Relaxed structures: Nb2Mo3Se10

Hydrostatic pressure was applied to Nb2Mo3Se10. The atoms and the lattice relaxed at each pressure.

Nb2Mo3Se10 (Cm), relaxed in rVV10:
{"group": "Cm", "cell": {"a": 13.054, "b": 3.42, "c": 15.247, "beta": 106.22}, "sites": [["Mo", "2a", 0.0366, 0.5, 0.0702], ["Mo", "2a", 0.1337, 0, 0.2664], ["Mo", "2a", 0.2312, 0.5, 0.4646], ["Nb", "2a", 0.3274, 0, 0.6568], ["Nb", "2a", 0.4382, 0.5, 0.8734], ["Se", "2a", 0.0452, 0.5, 0.3486], ["Se", "2a", 0.0947, 0.5, 0.9207], ["Se", "2a", 0.138, 0, 0.5453], ["Se", "2a", 0.1897, 0, 0.1182], ["Se", "2a", 0.2469, 0.5, 0.7523], ["Se", "2a", 0.2865, 0.5, 0.3151], ["Se", "2a", 0.3469, 0, 0.9569], ["Se", "2a", 0.3865, 0, 0.5093], ["Se", "2a", 0.4477, 0.5, 0.1523], ["Se", "2a", 0.4865, 0.5, 0.7162]]}

Nb2Mo3Se10 (Cm), at 1 GPa, relaxed in r2SCAN+D3(BJ):
{"group": "Cm", "cell": {"a": 12.752, "b": 3.355, "c": 14.951, "beta": 106.08}, "sites": [["Mo", "2a", 0.2691, 0, 0.5357], ["Mo", "2a", 0.3663, 0.5, 0.7336], ["Mo", "2a", 0.4633, 0, 0.9297], ["Nb", "2a", 0.0615, 0, 0.1263], ["Nb", "2a", 0.173, 0.5, 0.3437], ["Se", "2a", 0.0129, 0, 0.2838], ["Se", "2a", 0.0528, 0, 0.8476], ["Se", "2a", 0.1132, 0.5, 0.4911], ["Se", "2a", 0.1535, 0.5, 0.0427], ["Se", "2a", 0.2129, 0, 0.6849], ["Se", "2a", 0.2535, 0, 0.2473], ["Se", "2a", 0.3096, 0.5, 0.8817], ["Se", "2a", 0.363, 0.5, 0.4549], ["Se", "2a", 0.4043, 0, 0.0791], ["Se", "2a", 0.4555, 0, 0.6515]]}

Nb2Mo3Se10 (Cm), at 1 GPa, relaxed in rVV10:
{"group": "Cm", "cell": {"a": 12.871, "b": 3.407, "c": 15.166, "beta": 105.9}, "sites": [["Mo", "2a", 0.269, 0, 0.5354], ["Mo", "2a", 0.3663, 0.5, 0.7336], ["Mo", "2a", 0.4633, 0, 0.9299], ["Nb", "2a", 0.0617, 0, 0.1267], ["Nb", "2a", 0.1726, 0.5, 0.3431], ["Se", "2a", 0.0118, 0, 0.2841], ["Se", "2a", 0.054, 0, 0.8476], ["Se", "2a", 0.1119, 0.5, 0.4908], ["Se", "2a", 0.1548, 0.5, 0.043], ["Se", "2a", 0.2117, 0, 0.685], ["Se", "2a", 0.2549, 0, 0.2474], ["Se", "2a", 0.3085, 0.5, 0.882], ["Se", "2a", 0.3639, 0.5, 0.4543], ["Se", "2a", 0.4034, 0, 0.0797], ["Se", "2a", 0.4566, 0, 0.6512]]}

Nb2Mo3Se10 (Cm), at 2 GPa, relaxed in r2SCAN+D3(BJ):
{"group": "Cm", "cell": {"a": 12.603, "b": 3.344, "c": 14.883, "beta": 105.82}, "sites": [["Mo", "2a", 0.2692, 0, 0.5356], ["Mo", "2a", 0.3662, 0.5, 0.7336], ["Mo", "2a", 0.4632, 0, 0.9297], ["Nb", "2a", 0.0614, 0, 0.1264], ["Nb", "2a", 0.173, 0.5, 0.3436], ["Se", "2a", 0.0115, 0, 0.284], ["Se", "2a", 0.0542, 0, 0.8475], ["Se", "2a", 0.1118, 0.5, 0.4912], ["Se", "2a", 0.155, 0.5, 0.0426], ["Se", "2a", 0.2114, 0, 0.685], ["Se", "2a", 0.2551, 0, 0.2471], ["Se", "2a", 0.308, 0.5, 0.8819], ["Se", "2a", 0.3646, 0.5, 0.4545], ["Se", "2a", 0.4028, 0, 0.0795], ["Se", "2a", 0.457, 0, 0.6514]]}

Nb2Mo3Se10 (Cm), at 2 GPa, relaxed in rVV10:
{"group": "Cm", "cell": {"a": 12.725, "b": 3.395, "c": 15.094, "beta": 105.66}, "sites": [["Mo", "2a", 0.0368, 0.5, 0.0701], ["Mo", "2a", 0.1338, 0, 0.2664], ["Mo", "2a", 0.2309, 0.5, 0.4647], ["Nb", "2a", 0.3274, 0, 0.6571], ["Nb", "2a", 0.4384, 0.5, 0.8732], ["Se", "2a", 0.0419, 0.5, 0.3489], ["Se", "2a", 0.098, 0.5, 0.92], ["Se", "2a", 0.1347, 0, 0.5461], ["Se", "2a", 0.193, 0, 0.1178], ["Se", "2a", 0.2435, 0.5, 0.7528], ["Se", "2a", 0.2897, 0.5, 0.3149], ["Se", "2a", 0.3438, 0, 0.9571], ["Se", "2a", 0.3894, 0, 0.5092], ["Se", "2a", 0.4445, 0.5, 0.1525], ["Se", "2a", 0.4897, 0.5, 0.7157]]}

Nb2Mo3Se10 (Cm), at 3 GPa, relaxed in r2SCAN+D3(BJ):
{"group": "Cm", "cell": {"a": 12.479, "b": 3.334, "c": 14.822, "beta": 105.6}, "sites": [["Mo", "2a", 0.0369, 0.5, 0.0702], ["Mo", "2a", 0.1338, 0, 0.2664], ["Mo", "2a", 0.2307, 0.5, 0.4644], ["Nb", "2a", 0.327, 0, 0.6565], ["Nb", "2a", 0.4386, 0.5, 0.8735], ["Se", "2a", 0.0417, 0.5, 0.3488], ["Se", "2a", 0.0985, 0.5, 0.9202], ["Se", "2a", 0.1341, 0, 0.5458], ["Se", "2a", 0.1933, 0, 0.1179], ["Se", "2a", 0.2436, 0.5, 0.7531], ["Se", "2a", 0.2899, 0.5, 0.3149], ["Se", "2a", 0.3438, 0, 0.9575], ["Se", "2a", 0.3894, 0, 0.5088], ["Se", "2a", 0.4446, 0.5, 0.1526], ["Se", "2a", 0.4897, 0.5, 0.7158]]}

Nb2Mo3Se10 (Cm), at 3 GPa, relaxed in rVV10:
{"group": "Cm", "cell": {"a": 12.612, "b": 3.384, "c": 15.031, "beta": 105.48}, "sites": [["Mo", "2a", 0.0368, 0.5, 0.07], ["Mo", "2a", 0.1338, 0, 0.2664], ["Mo", "2a", 0.2309, 0.5, 0.4647], ["Nb", "2a", 0.3274, 0, 0.6572], ["Nb", "2a", 0.4384, 0.5, 0.8731], ["Se", "2a", 0.0408, 0.5, 0.349], ["Se", "2a", 0.0992, 0.5, 0.9197], ["Se", "2a", 0.1335, 0, 0.5464], ["Se", "2a", 0.1942, 0, 0.1176], ["Se", "2a", 0.2424, 0.5, 0.753], ["Se", "2a", 0.2909, 0.5, 0.3148], ["Se", "2a", 0.3427, 0, 0.9572], ["Se", "2a", 0.3905, 0, 0.5091], ["Se", "2a", 0.4434, 0.5, 0.1526], ["Se", "2a", 0.4908, 0.5, 0.7155]]}
